Trigonal Nd2Co14Sn3 from first principles

The starting structure is that of Tb2Co14Ga3 (R3m), with Tb replaced by Nd, and Ga replaced by Sn.

VASP relaxed the atoms and the lattice in PBE, with PBE PAW potentials (Co, Sn_d, Nd_3), a 520 eV cutoff, Gaussian smearing of 0.1 eV and 4×4×4 k-points along the computed cell's own vectors. The spins are collinear and spin–orbit coupling is left out, so no moment has an orbital part. An atom's moment is the part within a sphere round it, so the atoms' moments needn't add up to the cell's. In a test, such moments on V to Ni lay typically 0.2 to 0.4 μB from measured ordered moments. In a test, a search of spin orders like the one below ended with antiparallel spins for three in four known antiferromagnets, and with parallel ones for seven in eight ferromagnets.

Computing times, on virtual CPUs of a shared server
Method | k-points | Work | Runs | Total CPU time
PBE (VASP) | 4×4×4 | 1 cell of 19 atoms, relaxed | 5 | 4.7 h
A total includes any relaxation, mostly from another method's geometry, and further runs for band edges, spin states, other properties or references, whose cells and meshes can differ.

The 4f electrons of Nd are frozen in the core, as in Nd³⁺, so no computed moment includes theirs. By Hund's rules the free ion has 3.27 μB, from spin and orbit together, and a crystal's field can lower that. The PBE formation energy is against the pure elements, each relaxed by the same method, and has no fitted corrections. In a test on known compounds, such values lay typically 0.05 eV per atom from measured enthalpies, and over 0.18 in one case of ten. It doesn't show whether the crystal is stable against other compounds.

The crystal is trigonal, R3m (No. 160, hexagonal axes), with a = 8.762 Å, c = 12.589 Å. These and the sites are of the conventional cell, and the computed one has 19 atoms.

Element | Site | Position | Spin moment in PBE, without the 4f electrons of Nd (μB)
Co | 3a | 0, 0, 0.9094 | 1.47
Co | 3a | 0, 0, 0.0945 | 1.57
Co | 9b | 0.3168, 0.1584, 0.1718 | 1.42
Co | 18c | 0.0017, 0.2717, 0.0032 | 1.53
Co | 9b | 0.1560, 0.3119, 0.1775 | 1.36
Sn | 9b | 0.0004, 0.5002, 0.1495 | −0.04
Nd | 3a | 0, 0, 0.6529 | −0.10
Nd | 3a | 0, 0, 0.3272 | −0.16

Property | Method and value
Net spin moment of the 19-atom cell, without the 4f electrons of Nd | PBE gives 19.53 μB
Formation energy | PBE gives −0.087 eV/atom
Volume | PBE gives 14.68 Å³ per atom

In PBE the state given has parallel spins, and no gap or one of under 0.1 eV. Its spins started with sizes of 2.5 μB on Co. The crystal was first relaxed from a start with parallel spins, and two other patterns of signs were then tried at that geometry. The first state is the one given. The nearest other had antiparallel spins that don't cancel, with a net moment of 0.11 μB for this cell, and lay 159 meV per atom of Co above it. An order that wasn't tried may lie lower. The relaxation kept the symmetry of the atoms and their starting spins. Any distortions of under 0.02 Å were then averaged out.